Tetragonal Ca2CdCuS4 from first principles

Ca2CdCuS4 was built from Mg2CdZnO4 (P4/mmm; itself made from Mg3ZnO4 by substitution) by replacing Mg by Ca, then replacing O by S, then replacing Zn by Cu.

The geometry is from PBE (VASP, 500 eV cutoff) under symmetry constraints. Values from the machine-learned potential PET-OMAD-S follow a separate relaxation.

Computing times, on virtual CPUs of a shared server
Method | k-points | One run
PBE (VASP) | 7×7×7 | 2.7 min on 1 CPU
PET-OMAD-S | n/a | under 1 s on 1 CPU
One run is the wall time to compute the 8-atom cell from scratch, at fixed geometry with those k-points, plus any analysis of its bands, orbitals and charges, which differs between methods.

A machine-learned potential finds that this structure, once disturbed, distorts and gains at least 80 meV per atom. The density of states is a broadened average over interpolated bands, and can be 20% or more from the value at the Fermi level itself. The formation energy's elemental references include the S8 molecule.

{"space_group": "P4/mmm (No. 123)", "abc_angstrom": [5.517, 5.517, 5.511], "angles": [90, 90, 90], "sites": [["S", "2f", 0, 0.5, 0], ["S", "1d", 0.5, 0.5, 0.5], ["S", "1b", 0, 0, 0.5], ["Ca", "2e", 0, 0.5, 0.5], ["Cu", "1a", 0, 0, 0], ["Cd", "1c", 0.5, 0.5, 0]]}

Property | PBE | PET-OMAD-S
Formation energy (eV/atom) | −1.086 | −1.140
Volume per atom (Å³) | 20.97 | 19.89
Bulk modulus (GPa) | n/a | 70
Density of states at E_F (states/eV per atom) | 0.33 | n/a
Highest phonon at Γ (cm⁻¹) | n/a | 328

It has no band gap in PBE, and the states at the Fermi level are mainly S p and Cu d.

At 0 K, local-orbital LDA in the program CP2K finds it unstable, with imaginary vibration at the zone centre (down to 113i cm⁻¹).